Fe2Ta2Te5Se (Pm)

Fe2Ta2Te5Se was modelled from FeTaTe3 (P21/m) by replacing 16.7% of the Te by Se in an ordered pattern.

The geometry is from r2SCAN+D3(BJ) (our DFT code, 500 eV cutoff) under symmetry constraints. Values from the hybrid HSE06+D3(BJ) (our DFT code) follow a separate relaxation.

Computing times, on virtual CPUs of a shared AMD EPYC server
Method | k-points | One run
r2SCAN+D3(BJ) (our DFT code) | 4×8×3 | 2.7 min on 2 CPUs
r2SCAN (VASP) | 4×8×3 | not given
HSE06+D3(BJ) (our DFT code) | 4×8×3 | 5.1 min on 8 CPUs
PBEsol+DMFT (w2dynamics) | 10×6×4 | not given
One run is the wall time to compute the 10-atom cell from scratch, at fixed geometry with those k-points, plus any analysis of its bands, orbitals and charges, which differs between methods. DMFT's k-points and times are for primitive cells, which can have fewer atoms, and one run covers its bands and all the iterations of its loop.

r2SCAN+D3(BJ) tends to overstate a metal's moments. HSE06+D3(BJ) (our DFT code): In tests on layered crystals, this functional made a layer's own lattice about 1% too small, and put the layers about 3% too close. HSE06+D3(BJ) tends to make a metal's bands too wide and its moments too large, so a GGA is often nearer to measurement. Bulk Fe2Ta2Te5Se was computed with parallel spins. At its relaxed geometry under rVV10, the lower of two antiparallel starts ends within 15 meV per magnetic atom, so the true order is left open. That test may not hold for r2SCAN+D3(BJ), which finds much larger moments.

Property | Method and value
Formation energy (eV/atom) | r2SCAN+D3(BJ) gives −0.346, HSE06+D3(BJ) gives −0.395
Spin moment per atom (μB) | r2SCAN+D3(BJ) gives 0.47, HSE06+D3(BJ) gives 0.59
Volume per atom (Å³) | r2SCAN+D3(BJ) gives 25.25, HSE06+D3(BJ) gives 24.11

It has no band gap in r2SCAN+D3(BJ), and the states at the Fermi level are mainly Fe d, Te p and Ta d. It has none in HSE06+D3(BJ) either. rVV10 in our DFT code disagrees on the formation energy, giving −0.224 eV/atom. Dynamical mean-field theory (PBEsol+DMFT in w2dynamics; U = 6.6 eV and J = 0.82 eV on Fe d; a static U of 3 eV on Se p and 2 eV on Te p) describes the paramagnet at 600 K. Such results depend on U and J, and some true Mott insulators stay metals. The paramagnet is a bad metal, in which d electrons of Fe scatter too strongly to form quasiparticles, so it has no mass enhancement. It has unscreened d moments of up to 2.2 μB.

At 0 K, r2SCAN+D3(BJ) finds no imaginary vibration at the zone centre. Its r2SCAN+D3(BJ) energy of mixing from FeTaTe3 and FeTaSe3 in the P21/m structure is +7 meV/atom.

The crystal is monoclinic (Pm). Its primitive cell in POSCAR format:
Fe2Ta2Te5Se
1.0
7.3896 0 -0.2214
0 3.6286 0
-3.6735 0 9.5279
Fe Se Te Ta
2 1 5 2
Direct
0.0231 0.75 0.4113
0.9829 0.25 0.5906
0.2168 0.75 0.6726
0.7507 0.25 0.3173
0.3233 0.75 0.3451
0.6831 0.25 0.662
0.7824 0.75 0.9988
0.2267 0.25 0.001
0.9759 0.75 0.7987
0.0351 0.25 0.2027